Relaxed structures: CsInCl3

In CsInCl3, every Cl atom was replaced by F or Br. Each began in the structure of CsInCl3, and the atoms and the lattice relaxed within its symmetry.

CsInCl3 (Fm-3m), relaxed in PBEsol (VASP):
{"group": "Fm-3m", "cell": {"a": 10.885}, "sites": [["Cl", "24e", 0, 0, 0.2326], ["Cs", "8c", 0.25, 0.25, 0.25], ["In", "4a", 0, 0, 0], ["In", "4b", 0, 0, 0.5]]}

CsInCl3 (Fm-3m), relaxed in SCAN+rVV10 (VASP):
{"group": "Fm-3m", "cell": {"a": 10.898}, "sites": [["Cl", "24e", 0, 0, 0.2314], ["Cs", "8c", 0.25, 0.25, 0.25], ["In", "4a", 0, 0, 0], ["In", "4b", 0, 0, 0.5]]}

CsInCl3 (Fm-3m), relaxed in r2SCAN (GPAW):
{"group": "Fm-3m", "cell": {"a": 10.997}, "sites": [["Cl", "24e", 0, 0, 0.2305], ["Cs", "8c", 0.25, 0.25, 0.25], ["In", "4a", 0, 0, 0], ["In", "4b", 0, 0, 0.5]]}

CsInCl3 (Fm-3m), relaxed in AM05 (SIESTA):
{"group": "Fm-3m", "cell": {"a": 11.045}, "sites": [["Cl", "24e", 0, 0, 0.2317], ["Cs", "8c", 0.25, 0.25, 0.25], ["In", "4a", 0, 0, 0], ["In", "4b", 0, 0, 0.5]]}

CsInF3 (Fm-3m), relaxed in PBEsol (VASP):
{"group": "Fm-3m", "cell": {"a": 9.338}, "sites": [["Cs", "8c", 0.25, 0.25, 0.25], ["F", "24e", 0, 0, 0.2245], ["In", "4a", 0, 0, 0], ["In", "4b", 0, 0, 0.5]]}

CsInF3 (Fm-3m), relaxed in r2SCAN (GPAW):
{"group": "Fm-3m", "cell": {"a": 9.381}, "sites": [["Cs", "8c", 0.25, 0.25, 0.25], ["F", "24e", 0, 0, 0.2224], ["In", "4a", 0, 0, 0], ["In", "4b", 0, 0, 0.5]]}

CsInF3 (Fm-3m), relaxed in AM05 (SIESTA):
{"group": "Fm-3m", "cell": {"a": 9.44}, "sites": [["Cs", "8c", 0.25, 0.25, 0.25], ["F", "24e", 0, 0, 0.2238], ["In", "4a", 0, 0, 0], ["In", "4b", 0, 0, 0.5]]}

CsInBr3 (Fm-3m), relaxed in PBEsol (VASP):
{"group": "Fm-3m", "cell": {"a": 11.37}, "sites": [["Br", "24e", 0, 0, 0.2375], ["Cs", "8c", 0.25, 0.25, 0.25], ["In", "4a", 0, 0, 0], ["In", "4b", 0, 0, 0.5]]}

CsInBr3 (Fm-3m), relaxed in SCAN+rVV10 (VASP):
{"group": "Fm-3m", "cell": {"a": 11.401}, "sites": [["Br", "24e", 0, 0, 0.2361], ["Cs", "8c", 0.25, 0.25, 0.25], ["In", "4a", 0, 0, 0], ["In", "4b", 0, 0, 0.5]]}

CsInBr3 (Fm-3m), relaxed in r2SCAN (GPAW):
{"group": "Fm-3m", "cell": {"a": 11.521}, "sites": [["Br", "24e", 0, 0, 0.2347], ["Cs", "8c", 0.25, 0.25, 0.25], ["In", "4a", 0, 0, 0], ["In", "4b", 0, 0, 0.5]]}

CsInBr3 (Fm-3m), relaxed in AM05 (SIESTA):
{"group": "Fm-3m", "cell": {"a": 11.536}, "sites": [["Br", "24e", 0, 0, 0.2361], ["Cs", "8c", 0.25, 0.25, 0.25], ["In", "4a", 0, 0, 0], ["In", "4b", 0, 0, 0.5]]}

CsInBr3 (Fm-3m), held on the lattice of CsInCl3, relaxed in PBEsol (VASP):
{"group": "Fm-3m", "cell": {"a": 10.885}, "sites": [["Br", "24e", 0, 0, 0.2502], ["Cs", "8c", 0.25, 0.25, 0.25], ["In", "4a", 0, 0, 0], ["In", "4b", 0, 0, 0.5]]}

CsInBr3 (Fm-3m), held on the lattice of CsInCl3, relaxed in AM05 (SIESTA):
{"group": "Fm-3m", "cell": {"a": 11.045}, "sites": [["Br", "24e", 0, 0, 0.2504], ["Cs", "8c", 0.25, 0.25, 0.25], ["In", "4a", 0, 0, 0], ["In", "4b", 0, 0, 0.5]]}
